Relaxed structures: CaAgCuSi2

The outermost plane of Ag on both faces of a (100) film of CaAgCuSi2 was replaced by Zn, Pd or Cd. The film has 20 atoms in its cell. They relaxed, at the in-plane lattice that an earlier step gave it.

A (100) film of CaAgCuSi2, about 8 Å thick, relaxed in PBEsol:
20
Lattice="4.1111 0 0 0 10.1585 0 0 0 19.1668" pbc="T T F"
Si 2.056 1.353 6.344
Ag 0 7.844 6.539
Si 2.056 9.206 6.479
Ca 2.056 4.8 6.625
Cu 0 2.376 6.795
Si 0 6.173 8.359
Cu 2.056 7.608 8.413
Ca 0 0.041 8.624
Si 0 3.855 8.637
Ag 2.056 2.456 8.726
Ag 0 7.536 10.441
Ca 2.056 5.12 10.543
Si 2.056 8.935 10.53
Si 2.056 1.094 10.808
Cu 0 2.529 10.754
Cu 2.056 7.455 12.372
Ca 0 9.879 12.542
Ag 2.056 2.764 12.628
Si 0 4.127 12.688
Si 0 6.433 12.822

A (100) film of CaAgCuSi2, about 8 Å thick, relaxed in r2SCAN:
20
Lattice="4.1111 0 0 0 10.1585 0 0 0 19.1668" pbc="T T F"
Si 2.056 1.359 6.303
Si 2.056 9.223 6.424
Ag 0 7.838 6.49
Ca 2.056 4.78 6.576
Cu 0 2.373 6.774
Si 0 6.168 8.335
Cu 2.056 7.622 8.39
Ca 0 0.037 8.613
Si 0 3.861 8.619
Ag 2.056 2.453 8.73
Ag 0 7.532 10.437
Si 2.056 8.941 10.548
Ca 2.056 5.116 10.554
Si 2.056 1.088 10.832
Cu 0 2.542 10.777
Cu 2.056 7.452 12.393
Ca 0 9.859 12.591
Ag 2.056 2.759 12.676
Si 0 4.144 12.743
Si 0 6.438 12.863

A (100) film of CaAgCuSi2, about 8 Å thick, with Zn for the outermost Ag, relaxed in PBEsol:
20
Lattice="4.1111 0 0 0 10.1585 0 0 0 19.4816" pbc="T T F"
Si 2.056 1.223 6.523
Zn 0 7.837 6.704
Si 2.056 9.054 6.665
Ca 2.056 4.983 6.778
Cu 0 2.326 6.908
Si 0 6.252 8.565
Si 0 3.907 8.695
Cu 2.056 7.628 8.716
Ca 0 0.008 8.799
Ag 2.056 2.495 8.775
Ca 2.056 5.087 10.683
Ag 0 7.575 10.707
Cu 0 2.549 10.766
Si 2.056 8.986 10.787
Si 2.056 1.172 10.917
Cu 2.056 7.405 12.573
Ca 0 10.063 12.704
Zn 2.056 2.758 12.778
Si 0 3.974 12.817
Si 0 6.302 12.959

A (100) film of CaAgCuSi2, about 8 Å thick, with Zn for the outermost Ag, relaxed in r2SCAN:
20
Lattice="4.1111 0 0 0 10.1585 0 0 0 19.4816" pbc="T T F"
Si 2.056 1.142 6.485
Si 2.056 8.982 6.632
Ca 2.056 5.158 6.725
Zn 0 7.787 6.656
Cu 0 2.291 6.867
Si 0 3.948 8.619
Si 0 6.29 8.6
Ag 2.056 2.505 8.682
Cu 2.056 7.645 8.804
Ca 0 10.126 8.785
Cu 0 2.565 10.678
Ca 2.056 5.047 10.697
Ag 0 7.585 10.8
Si 2.056 1.21 10.882
Si 2.056 9.027 10.863
Cu 2.056 7.37 12.615
Ca 0 0.078 12.757
Zn 2.056 2.708 12.826
Si 0 3.903 12.849
Si 0 6.221 12.997

A (100) film of CaAgCuSi2, about 8 Å thick, with Pd for the outermost Ag, relaxed in PBEsol:
20
Lattice="4.1111 0 0 0 10.1585 0 0 0 19.4816" pbc="T T F"
Si 2.056 1.136 6.495
Si 2.056 8.937 6.607
Ca 2.056 5.232 6.771
Cu 0 2.297 6.88
Pd 0 7.79 6.896
Si 0 3.934 8.637
Ag 2.056 2.494 8.663
Si 0 6.287 8.688
Ca 0 10.121 8.741
Cu 2.056 7.644 8.771
Cu 0 2.564 10.711
Ca 2.056 5.042 10.74
Si 2.056 1.208 10.794
Ag 0 7.574 10.819
Si 2.056 9.013 10.845
Pd 2.056 2.71 12.586
Cu 2.056 7.377 12.602
Ca 0 0.152 12.711
Si 0 3.858 12.874
Si 0 6.215 12.987

A (100) film of CaAgCuSi2, about 8 Å thick, with Pd for the outermost Ag, relaxed in r2SCAN:
20
Lattice="4.1111 0 0 0 10.1585 0 0 0 19.4816" pbc="T T F"
Si 2.056 1.123 6.459
Si 2.056 8.931 6.546
Ca 2.056 5.244 6.715
Cu 0 2.296 6.853
Pd 0 7.787 6.865
Ag 2.056 2.49 8.649
Si 0 3.948 8.612
Si 0 6.291 8.676
Ca 0 10.116 8.732
Cu 2.056 7.647 8.763
Cu 0 2.568 10.718
Ca 2.056 5.036 10.749
Si 2.056 1.211 10.806
Ag 0 7.569 10.833
Si 2.056 9.027 10.87
Pd 2.056 2.707 12.616
Cu 2.056 7.376 12.629
Ca 0 0.164 12.766
Si 0 3.852 12.935
Si 0 6.202 13.023

A (100) film of CaAgCuSi2, about 8 Å thick, with Cd for the outermost Ag, relaxed in PBEsol:
20
Lattice="4.1111 0 0 0 10.1585 0 0 0 19.4816" pbc="T T F"
Cd 0 7.724 6.325
Si 2.056 1.367 6.5
Ca 2.056 4.79 6.729
Si 2.056 9.225 6.689
Cu 0 2.379 6.94
Si 0 6.219 8.491
Cu 2.056 7.624 8.634
Ca 0 0.025 8.801
Si 0 3.883 8.769
Ag 2.056 2.478 8.872
Ag 0 7.558 10.609
Ca 2.056 5.104 10.681
Si 2.056 8.962 10.712
Cu 0 2.545 10.848
Si 2.056 1.139 10.99
Cu 2.056 7.458 12.541
Si 0 4.145 12.793
Ca 0 9.869 12.752
Si 0 6.446 12.981
Cd 2.056 2.645 13.157

A (100) film of CaAgCuSi2, about 8 Å thick, with Cd for the outermost Ag, relaxed in r2SCAN:
20
Lattice="4.1111 0 0 0 10.1585 0 0 0 19.4816" pbc="T T F"
Cd 0 7.711 6.252
Si 2.056 1.362 6.469
Si 2.056 9.234 6.638
Ca 2.056 4.775 6.672
Cu 0 2.377 6.923
Si 0 6.222 8.463
Cu 2.056 7.638 8.625
Si 0 3.898 8.749
Ca 0 0.019 8.788
Ag 2.056 2.479 8.873
Ag 0 7.558 10.609
Ca 2.056 5.098 10.694
Si 2.056 8.977 10.733
Cu 0 2.558 10.856
Si 2.056 1.143 11.018
Cu 2.056 7.456 12.559
Si 0 4.154 12.843
Ca 0 9.855 12.809
Si 0 6.441 13.012
Cd 2.056 2.632 13.229
